Relaxed structures: MoC

In MoC, one Mo atom in 16 (site 1 of 2) was replaced by Ti, V or In. All runs used one cell of 32 atoms, in which the atoms and the lattice relaxed.

Ti substituting for Mo (site 1 of 2) in MoC (P63/mmc), 1 in 16, relaxed in r2SCAN (VASP):
{"group": "P-6m2", "cell": {"a": 5.843, "c": 11.34}, "sites": [["C", "2h", "1/3", "2/3", 0.3765], ["C", "2i", "2/3", "1/3", 0.1218], ["C", "6n", 0.1678, 0.3355, 0.1263], ["C", "6n", 0.3336, 0.1668, 0.3773], ["Mo", "1b", 0, 0, 0.5], ["Mo", "2g", 0, 0, 0.2475], ["Mo", "3j", 0.5002, 0.0005, 0], ["Mo", "3k", 0.5003, 0.0006, 0.5], ["Mo", "6n", 0.0006, 0.5003, 0.25], ["Ti", "1a", 0, 0, 0]]}

Ti substituting for Mo (site 1 of 2) in MoC (P63/mmc), 1 in 16, relaxed in PBEsol (GPAW):
{"group": "P-6m2", "cell": {"a": 5.786, "c": 11.295}, "sites": [["C", "2h", "1/3", "2/3", 0.3766], ["C", "2i", "2/3", "1/3", 0.1218], ["C", "6n", 0.1678, 0.3356, 0.1258], ["C", "6n", 0.3335, 0.1667, 0.3773], ["Mo", "1b", 0, 0, 0.5], ["Mo", "2g", 0, 0, 0.2479], ["Mo", "3j", 0.5001, 0.0002, 0], ["Mo", "3k", 0.5002, 0.0004, 0.5], ["Mo", "6n", 0.0004, 0.5002, 0.25], ["Ti", "1a", 0, 0, 0]]}

V substituting for Mo (site 1 of 2) in MoC (P63/mmc), 1 in 16, relaxed in r2SCAN (VASP):
{"group": "P-6m2", "cell": {"a": 5.823, "c": 11.323}, "sites": [["C", "2h", "1/3", "2/3", 0.3764], ["C", "2i", "2/3", "1/3", 0.1227], ["C", "6n", 0.1649, 0.3299, 0.1225], ["C", "6n", 0.3336, 0.1668, 0.3765], ["Mo", "1b", 0, 0, 0.5], ["Mo", "2g", 0, 0, 0.247], ["Mo", "3j", 0.5002, 0.0003, 0], ["Mo", "3k", 0.5001, 0.0002, 0.5], ["Mo", "6n", 0.0002, 0.5001, 0.2494], ["V", "1a", 0, 0, 0]]}

V substituting for Mo (site 1 of 2) in MoC (P63/mmc), 1 in 16, relaxed in PBEsol (GPAW):
{"group": "P-6m2", "cell": {"a": 5.768, "c": 11.277}, "sites": [["C", "2h", "1/3", "2/3", 0.3765], ["C", "2i", "2/3", "1/3", 0.1226], ["C", "6n", 0.165, 0.33, 0.1224], ["C", "6n", 0.3335, 0.1668, 0.3766], ["Mo", "1b", 0, 0, 0.5], ["Mo", "2g", 0, 0, 0.2475], ["Mo", "3j", 0.5001, 0.0003, 0], ["Mo", "3k", 0.5001, 0.0002, 0.5], ["Mo", "6n", 0.0005, 0.5002, 0.2494], ["V", "1a", 0, 0, 0]]}

In substituting for Mo (site 1 of 2) in MoC (P63/mmc), 1 in 16, relaxed in r2SCAN (VASP):
{"group": "P-6m2", "cell": {"a": 5.876, "c": 11.38}, "sites": [["C", "2h", "1/3", "2/3", 0.3773], ["C", "2i", "2/3", "1/3", 0.121], ["C", "6n", 0.1789, 0.3579, 0.1321], ["C", "6n", 0.3306, 0.1653, 0.3781], ["In", "1a", 0, 0, 0], ["Mo", "1b", 0, 0, 0.5], ["Mo", "2g", 0, 0, 0.2502], ["Mo", "3j", 0.0005, 0.5003, 0], ["Mo", "3k", 0.5, 0.0001, 0.5], ["Mo", "6n", 0.5004, 0.0009, 0.2509]]}

In substituting for Mo (site 1 of 2) in MoC (P63/mmc), 1 in 16, relaxed in PBEsol (GPAW):
{"group": "P-6m2", "cell": {"a": 5.821, "c": 11.325}, "sites": [["C", "2h", "1/3", "2/3", 0.3776], ["C", "2i", "2/3", "1/3", 0.1214], ["C", "6n", 0.1795, 0.359, 0.1315], ["C", "6n", 0.3306, 0.1653, 0.3781], ["In", "1a", 0, 0, 0], ["Mo", "1b", 0, 0, 0.5], ["Mo", "2g", 0, 0, 0.2499], ["Mo", "3j", 0.0007, 0.5003, 0], ["Mo", "3k", 0.0001, 0.5, 0.5], ["Mo", "6n", 0.5008, 0.0017, 0.2511]]}
